Relaxed structures: MgCu2SiSe4

The amount of Sn in MgCu2SiSe4 was varied, by putting it in place of one Se atom (site 1 of 3) in cells of 32 and 16 atoms. In each cell the atoms and the lattice relaxed.

MgCu2SiSe4 (Pmn21), relaxed in GAM (VASP):
{"group": "Pmn2_1", "cell": {"a": 8.109, "b": 7.022, "c": 6.686}, "sites": [["Cu", "4b", 0.2481, 0.824, 0.0001], ["Mg", "2a", 0, 0.6497, 0.5108], ["Se", "2a", 0, 0.3105, 0.6639], ["Se", "2a", 0, 0.6373, 0.1165], ["Se", "4b", 0.2293, 0.1658, 0.1267], ["Si", "2a", 0, 0.326, 0.009]]}

MgCu2SiSe4 (Pmn21), relaxed in r2SCAN+SOC (our DFT code):
{"group": "Pmn2_1", "cell": {"a": 7.956, "b": 6.782, "c": 6.514}, "sites": [["Cu", "4b", 0.2475, 0.823, 0.0002], ["Mg", "2a", 0, 0.654, 0.5111], ["Se", "2a", 0, 0.3034, 0.656], ["Se", "2a", 0, 0.6468, 0.1131], ["Se", "4b", 0.2315, 0.1591, 0.1323], ["Si", "2a", 0, 0.3236, 0.0087]]}

Sn substituting for Se (site 1 of 3) in MgCu2SiSe4 (Pmn21), 6.25% Sn, relaxed in r2SCAN (our DFT code):
32
Lattice="0 6.933 -6.5826 0 -6.9662 -6.6168 -7.7738 -0.0166 -6.5997" pbc="T T T"
Cu -5.809 1.186 -16.551
Se -5.702 -1.148 -15.781
Cu -5.896 -1.021 -13.398
Mg -3.818 2.383 -13.165
Cu -2.038 -1.345 -13.118
Se -5.94 -5.991 -12.357
Se -1.833 0.959 -12.34
Se -5.917 1.136 -12.301
Se -4.13 -2.191 -12.189
Cu -1.965 1.203 -9.951
Si -3.956 -2.269 -9.858
Cu -5.776 1.169 -9.898
Mg 0 -2.573 -9.795
Si -3.817 4.68 -9.841
Se -3.908 -4.465 -9.178
Se -2.071 -1.131 -9.182
Se -3.866 2.484 -9.161
Se -5.65 -1.068 -8.922
Se -2.124 5.882 -8.905
Se 0 2.059 -8.803
Cu -1.878 -1.004 -6.798
Si 0 -4.784 -6.56
Mg -3.956 2.4 -6.565
Cu -5.736 -1.328 -6.518
Si 0 2.227 -6.521
Se 0 4.427 -5.826
Sn 0 -2.358 -5.683
Se -1.856 1.153 -5.701
Se -3.644 -2.175 -5.589
Cu -1.998 1.186 -3.299
Mg 0 -2.419 -2.931
Se 0 2.008 -2.28

Sn substituting for Se (site 1 of 3) in MgCu2SiSe4 (Pmn21), 6.25% Sn, relaxed in PBEsol (our DFT code):
32
Lattice="0 6.8892 -6.5472 0 -6.911 -6.5694 -7.7292 -0.0109 -6.5583" pbc="T T T"
Cu -5.771 1.202 -16.454
Se -5.674 -1.096 -15.683
Cu -5.846 -0.993 -13.33
Mg -3.792 2.373 -13.085
Cu -2.025 -1.34 -13.035
Se -5.905 -5.965 -12.263
Se -1.824 0.935 -12.251
Se -5.879 1.116 -12.209
Se -4.112 -2.147 -12.13
Cu -1.958 1.213 -9.895
Si -3.939 -2.239 -9.796
Cu -5.74 1.176 -9.835
Si -3.79 4.661 -9.785
Mg 0 -2.557 -9.714
Se -3.885 -4.445 -9.13
Se -2.056 -1.085 -9.125
Se -3.844 2.455 -9.119
Se -5.623 -1.024 -8.85
Se 0 2.014 -8.769
Se -2.106 5.876 -8.839
Cu -1.883 -0.982 -6.772
Si 0 -4.739 -6.499
Cu -5.705 -1.329 -6.477
Si 0 2.208 -6.482
Mg -3.937 2.384 -6.527
Se 0 4.417 -5.799
Se -1.85 1.127 -5.651
Sn 0 -2.305 -5.641
Se -3.617 -2.136 -5.572
Cu -1.989 1.187 -3.276
Mg 0 -2.412 -2.893
Se 0 1.967 -2.269

Sn substituting for Se (site 1 of 3) in MgCu2SiSe4 (Pmn21), 6.25% Sn, relaxed in GAM (VASP) (doubtful: this method may have relaxed the cell to another structure than the given one):
32
Lattice="0 7.2212 -6.8043 0 -7.2179 -6.7996 -7.8933 0.0017 -6.8019" pbc="T T T"
Cu -5.897 1.3 -17.07
Se -5.805 -1.213 -16.348
Cu -6.567 -0.927 -13.975
Cu -2.182 -1.342 -13.494
Mg -3.895 2.564 -13.545
Se -6.032 -6.143 -12.759
Se -1.862 1.077 -12.761
Se -6.036 1.249 -12.738
Se -4.294 -2.292 -12.448
Cu -1.996 1.298 -10.268
Mg 0 -2.682 -10.155
Cu -5.886 1.212 -10.227
Si -4 -2.373 -10.142
Si -3.894 4.847 -10.144
Se -2.088 -1.215 -9.546
Se -3.953 -4.551 -9.393
Se -3.94 2.669 -9.396
Se -5.685 -1.135 -9.192
Se -2.208 6.085 -9.194
Se 0 2.248 -9.006
Cu -1.326 -0.928 -7.173
Si 0 -5.018 -6.783
Cu -5.711 -1.344 -6.692
Si 0 2.378 -6.707
Mg -3.998 2.562 -6.743
Se 0 4.568 -6.022
Se -1.857 1.248 -5.936
Sn 0 -2.643 -5.694
Se -3.599 -2.294 -5.646
Cu -2.007 1.21 -3.425
Mg 0 -2.48 -2.88
Se 0 2.138 -2.319

Sn substituting for Se (site 1 of 3) in MgCu2SiSe4 (Pmn21), 6.25% Sn, relaxed in r2SCAN+SOC (our DFT code):
32
Lattice="0 6.9294 -6.5799 0 -6.9643 -6.6159 -7.7807 -0.0175 -6.5979" pbc="T T T"
Cu -5.815 1.183 -16.545
Se -5.707 -1.15 -15.774
Cu -5.891 -1.022 -13.39
Mg -3.822 2.379 -13.16
Cu -2.036 -1.345 -13.116
Se -5.947 -5.989 -12.354
Se -1.834 0.958 -12.336
Se -5.924 1.135 -12.297
Se -4.125 -2.192 -12.186
Si -3.958 -2.271 -9.855
Cu -5.782 1.168 -9.895
Cu -1.966 1.201 -9.947
Mg 0 -2.572 -9.791
Si -3.823 4.676 -9.837
Se -3.911 -4.467 -9.175
Se -2.074 -1.132 -9.176
Se -3.87 2.48 -9.157
Se -5.655 -1.07 -8.922
Se -2.126 5.877 -8.904
Se 0 2.058 -8.803
Cu -1.889 -1.005 -6.792
Si 0 -4.782 -6.559
Mg -3.959 2.396 -6.562
Cu -5.745 -1.328 -6.518
Si 0 2.226 -6.52
Se 0 4.425 -5.823
Sn 0 -2.355 -5.69
Se -1.857 1.152 -5.699
Se -3.656 -2.175 -5.588
Cu -1.999 1.185 -3.297
Mg 0 -2.416 -2.938
Se 0 2.006 -2.28

Sn substituting for Se (site 1 of 3) in MgCu2SiSe4 (Pmn21), 6.25% Sn, relaxed in HISS (our DFT code) (doubtful: this method may have relaxed the cell to another structure than the given one):
32
Lattice="0 7.0321 -6.6165 0 -7.0284 -6.6114 -7.678 0.0018 -6.614" pbc="T T T"
Cu -5.726 1.255 -16.597
Se -5.644 -1.137 -15.885
Cu -6.227 -0.949 -13.52
Mg -3.775 2.494 -13.197
Cu -2.103 -1.346 -13.11
Se -5.847 -6.027 -12.396
Se -1.831 1.003 -12.398
Se -5.846 1.193 -12.37
Se -4.244 -2.19 -12.169
Cu -1.952 1.253 -9.983
Mg 0 -2.6 -9.854
Si -3.918 -2.264 -9.886
Cu -5.707 1.192 -9.945
Si -3.76 4.766 -9.889
Se -2.034 -1.139 -9.271
Se -3.853 -4.42 -9.173
Se -3.825 2.611 -9.176
Se -5.554 -1.051 -8.92
Se -2.124 5.979 -8.923
Se 0 2.138 -8.787
Cu -1.451 -0.951 -6.906
Si 0 -4.897 -6.568
Mg -3.903 2.492 -6.583
Cu -5.575 -1.348 -6.496
Si 0 2.277 -6.527
Se 0 4.456 -5.873
Se -1.832 1.191 -5.756
Se -3.434 -2.192 -5.555
Sn 0 -2.547 -5.524
Cu -1.97 1.19 -3.331
Mg 0 -2.425 -2.762
Se 0 2.073 -2.261

Sn substituting for Se (site 1 of 3) in MgCu2SiSe4 (Pmn21), 12.5% Sn, relaxed in r2SCAN (our DFT code):
16
Lattice="0 -0.0706 -6.6437 0 -6.997 -0.0737 -7.814 0 0" pbc="T T T"
Si 0 -4.808 -6.682
Mg -3.907 -4.684 -6.671
Se -5.974 -5.972 -5.826
Se -1.84 -5.972 -5.826
Sn 0 -2.381 -5.79
Se -3.907 -2.31 -5.638
Cu -5.81 -5.818 -3.433
Cu -2.004 -5.818 -3.433
Si -3.907 -2.309 -3.28
Mg 0 -2.564 -2.978
Se -3.907 -4.517 -2.63
Se -5.69 -1.116 -2.479
Se -2.124 -1.116 -2.479
Se 0 -5.043 -2.344
Cu -5.69 -1.088 -0.089
Cu -2.124 -1.088 -0.089

Sn substituting for Se (site 1 of 3) in MgCu2SiSe4 (Pmn21), 12.5% Sn, relaxed in PBEsol (our DFT code):
16
Lattice="0 -0.0814 -6.5939 0 -6.9123 -0.0855 -7.8192 0 0" pbc="T T T"
Mg -3.91 -4.672 -6.623
Se -5.999 -5.926 -5.78
Se -1.821 -5.926 -5.78
Sn 0 -2.306 -5.76
Se -3.91 -2.296 -5.61
Cu -5.81 -5.743 -3.42
Cu -2.009 -5.743 -3.42
Si -3.91 -2.291 -3.258
Mg 0 -2.534 -2.937
Se -3.91 -4.511 -2.629
Se 0 -5.024 -2.363
Se -5.692 -1.087 -2.45
Se -2.127 -1.087 -2.45
Si 0 -4.652 -0.061
Cu -5.667 -1.071 -0.091
Cu -2.153 -1.071 -0.091

Sn substituting for Se (site 1 of 3) in MgCu2SiSe4 (Pmn21), 12.5% Sn, relaxed in GAM (VASP):
16
Lattice="0 -0.0673 -6.83 0 -7.2531 -0.0696 -8.0023 0 0" pbc="T T T"
Si 0 -5.012 -6.87
Mg -4.001 -4.794 -6.854
Se -6.121 -6.132 -6.026
Se -1.881 -6.132 -6.026
Sn 0 -2.568 -5.947
Se -4.001 -2.396 -5.738
Cu -5.985 -6.035 -3.521
Cu -2.017 -6.035 -3.521
Si -4.001 -2.407 -3.362
Mg 0 -2.671 -3.09
Se -4.001 -4.609 -2.679
Se -5.808 -1.224 -2.571
Se -2.195 -1.224 -2.571
Se 0 -5.163 -2.355
Cu -5.851 -1.111 -0.079
Cu -2.151 -1.111 -0.079

Sn substituting for Se (site 1 of 3) in MgCu2SiSe4 (Pmn21), 12.5% Sn, relaxed in r2SCAN+SOC (our DFT code):
16
Lattice="0 -0.0718 -6.6425 0 -6.9953 -0.075 -7.819 0 0" pbc="T T T"
Si 0 -4.808 -6.682
Mg -3.91 -4.683 -6.669
Se -5.978 -5.971 -5.825
Se -1.841 -5.971 -5.825
Sn 0 -2.38 -5.796
Se -3.91 -2.308 -5.636
Cu -5.814 -5.819 -3.432
Cu -2.005 -5.819 -3.432
Si -3.91 -2.311 -3.281
Mg 0 -2.564 -2.984
Se -3.91 -4.519 -2.629
Se -5.694 -1.119 -2.478
Se -2.125 -1.119 -2.478
Se 0 -5.042 -2.345
Cu -5.695 -1.084 -0.089
Cu -2.124 -1.084 -0.089

Sn substituting for Se (site 1 of 3) in MgCu2SiSe4 (Pmn21), 12.5% Sn, relaxed in HISS (our DFT code):
16
Lattice="0 -0.0654 -6.6582 0 -7.0706 -0.0676 -7.7628 0 0" pbc="T T T"
Si 0 -4.891 -6.686
Mg -3.881 -4.705 -6.676
Se -5.935 -6.021 -5.854
Se -1.828 -6.021 -5.854
Sn 0 -2.477 -5.789
Se -3.881 -2.342 -5.621
Cu -5.77 -5.87 -3.435
Cu -1.993 -5.87 -3.435
Si -3.881 -2.326 -3.291
Mg 0 -2.603 -2.959
Se -3.881 -4.499 -2.616
Se -5.647 -1.146 -2.508
Se -2.116 -1.146 -2.508
Se 0 -5.071 -2.31
Cu -5.638 -1.078 -0.104
Cu -2.125 -1.078 -0.104
